Relaxed structures: ZrRhPdAu

In ZrRhPdAu, every Au atom was replaced by Cu, Ag or Pt. Each began in the structure of ZrRhPdAu, and the atoms and the lattice relaxed within its symmetry.

ZrRhPdAu (Pmmm), relaxed in BEEF-vdW (VASP):
{"group": "Pmmm", "cell": {"a": 3.868, "b": 4.075, "c": 4.293}, "sites": [["Au", "1g", 0, 0.5, 0.5], ["Pd", "1d", 0.5, 0, 0.5], ["Rh", "1f", 0.5, 0.5, 0], ["Zr", "1a", 0, 0, 0]]}

ZrRhPdCu (Pmmm), relaxed in r2SCAN+SOC (our DFT code):
{"group": "Pmmm", "cell": {"a": 3.672, "b": 3.932, "c": 4.171}, "sites": [["Cu", "1g", 0, 0.5, 0.5], ["Pd", "1d", 0.5, 0, 0.5], ["Rh", "1f", 0.5, 0.5, 0], ["Zr", "1a", 0, 0, 0]]}

ZrRhPdCu (Pmmm), relaxed in HSE06 (our DFT code):
{"group": "Pmmm", "cell": {"a": 3.635, "b": 3.929, "c": 4.212}, "sites": [["Cu", "1g", 0, 0.5, 0.5], ["Pd", "1d", 0.5, 0, 0.5], ["Rh", "1f", 0.5, 0.5, 0], ["Zr", "1a", 0, 0, 0]]}

ZrRhPdAg (Pmmm), relaxed in r2SCAN+SOC (our DFT code):
{"group": "Pmmm", "cell": {"a": 3.722, "b": 4.059, "c": 4.304}, "sites": [["Ag", "1g", 0, 0.5, 0.5], ["Pd", "1d", 0.5, 0, 0.5], ["Rh", "1f", 0.5, 0.5, 0], ["Zr", "1a", 0, 0, 0]]}

ZrRhPdAg (Pmmm), relaxed in HSE06 (our DFT code):
{"group": "Pmmm", "cell": {"a": 3.697, "b": 4.042, "c": 4.335}, "sites": [["Ag", "1g", 0, 0.5, 0.5], ["Pd", "1d", 0.5, 0, 0.5], ["Rh", "1f", 0.5, 0.5, 0], ["Zr", "1a", 0, 0, 0]]}

ZrRhPdPt (Pmmm), relaxed in BEEF-vdW (VASP):
{"group": "Pmmm", "cell": {"a": 3.985, "b": 4.012, "c": 4.086}, "sites": [["Pd", "1g", 0, 0.5, 0.5], ["Pt", "1d", 0.5, 0, 0.5], ["Rh", "1f", 0.5, 0.5, 0], ["Zr", "1a", 0, 0, 0]]}

ZrRhPdCu (Pmmm), held on the lattice of ZrRhPdAu, relaxed in r2SCAN (our DFT code):
{"group": "Pmmm", "cell": {"a": 3.827, "b": 4.02, "c": 4.233}, "sites": [["Cu", "1g", 0, 0.5, 0.5], ["Pd", "1d", 0.5, 0, 0.5], ["Rh", "1f", 0.5, 0.5, 0], ["Zr", "1a", 0, 0, 0]]}

ZrRhPdCu (Pmmm), held on the lattice of ZrRhPdAu, relaxed in PBEsol (our DFT code):
{"group": "Pmmm", "cell": {"a": 3.809, "b": 3.993, "c": 4.19}, "sites": [["Cu", "1g", 0, 0.5, 0.5], ["Pd", "1d", 0.5, 0, 0.5], ["Rh", "1f", 0.5, 0.5, 0], ["Zr", "1a", 0, 0, 0]]}

ZrRhPdCu (Pmmm), held on the lattice of ZrRhPdAu, relaxed in r2SCAN+SOC (our DFT code):
{"group": "Pmmm", "cell": {"a": 3.83, "b": 4.014, "c": 4.226}, "sites": [["Cu", "1g", 0, 0.5, 0.5], ["Pd", "1d", 0.5, 0, 0.5], ["Rh", "1f", 0.5, 0.5, 0], ["Zr", "1a", 0, 0, 0]]}

ZrRhPdCu (Pmmm), held on the lattice of ZrRhPdAu, relaxed in HSE06 (our DFT code):
{"group": "Pmmm", "cell": {"a": 3.805, "b": 3.999, "c": 4.248}, "sites": [["Cu", "1g", 0, 0.5, 0.5], ["Pd", "1d", 0.5, 0, 0.5], ["Rh", "1f", 0.5, 0.5, 0], ["Zr", "1a", 0, 0, 0]]}
